Crystal record: NiCoSe2 (R-3m)

This crystal was built from PtCoO2 (R-3m) by replacing Pt by Ni, then replacing O by Se.

Method
Our DFT code relaxed the cell in r2SCAN, with our DFT code's soft PAW datasets, plane waves to 500 eV, Gaussian smearing of 0.1 eV. That geometry also served for PBEsol+SOC (VASP). A copy was also relaxed with the hybrid HSE06 (our DFT code) and PBEsol (our DFT code).

Computing times, on virtual CPUs of a shared AMD EPYC server
Method | k-points | One run
r2SCAN (our DFT code) | 13×13×13 | 2.8 min on 1 CPU
PBEsol (our DFT code) | 13×13×13 | 73 s on 1 CPU
PBEsol+SOC (VASP) | 13×13×13 | not given
SCAN (VASP) | 13×13×13 | not given
MS-PBEl (VASP) | 13×13×13 | not given
HSE06 (our DFT code) | 11×11×11 | 63 s on 16 CPUs
PBEsol+DMFT (w2dynamics) | 12×12×12 | not given
One run is the wall time to compute the 4-atom cell from scratch, at fixed geometry with those k-points, plus any analysis of its bands, orbitals and charges, which differs between methods. DMFT's k-points and times are for primitive cells, which can have fewer atoms, and one run covers its bands and all the iterations of its loop.

A machine-learned potential finds that this structure, once disturbed, distorts and gains at least 222 meV per atom. r2SCAN tends to overstate a metal's moments. HSE06 tends to make a metal's bands too wide and its moments too large, so a GGA is often nearer to measurement. The density of states is a broadened average over interpolated bands, and can be 20% or more from the value at the Fermi level itself. Bulk NiCoSe2 was computed with parallel spins. At its relaxed geometry under PBEsol, one antiparallel start ends within 15 meV per magnetic atom, so the true order is left open. That test may not hold for r2SCAN, which finds much larger moments.

Structure
The crystal is trigonal (R-3m). Its primitive cell in fractional coordinates:
a, b, c = 3.441, 3.441, 7.319 Å; α, β, γ = 103.6°, 90°, 120°
Se 0.6065 0.2129 0.8194
Se 0.3935 0.7871 0.1806
Co 0 0 0
Ni 0.5 0 0.5

Properties
Property | r2SCAN | HSE06 | PBEsol | PBEsol+SOC
Formation energy (eV/atom) | −0.038 | −0.267 | −0.012 | n/a
Spin moment per atom (μB) | 0.19 | 0.25 | 0.12 | 0.15
Volume per atom (Å³) | 18.06 | 19.17 | 17.03 | n/a
Bulk modulus (GPa) | n/a | n/a | 95 | n/a
Density of states at E_F (states/eV per atom) | 0.65 | 0.06 | 0.87 | 0.94
Shear modulus (GPa) | n/a | n/a | 27 | n/a
Debye temperature from elasticity (K) | n/a | n/a | 259 | n/a

It has no band gap in r2SCAN, and the states at the Fermi level are mainly Ni d. It has none in HSE06 either. Dynamical mean-field theory (PBEsol+DMFT in w2dynamics; U = 8.1 eV and J = 0.88 eV on Co d; U = 8.9 eV and J = 0.93 eV on Ni d; a static U of 3 eV on Se p) describes the paramagnet at 600 K. Such results depend on U and J, and some true Mott insulators stay metals. The paramagnet is a metal whose carriers scatter off the localised d electrons of Ni, so no mass enhancement is given. It has unscreened d moments of up to 1.0 μB.

Stability
At 0 K, r2SCAN finds no imaginary vibration at the zone centre.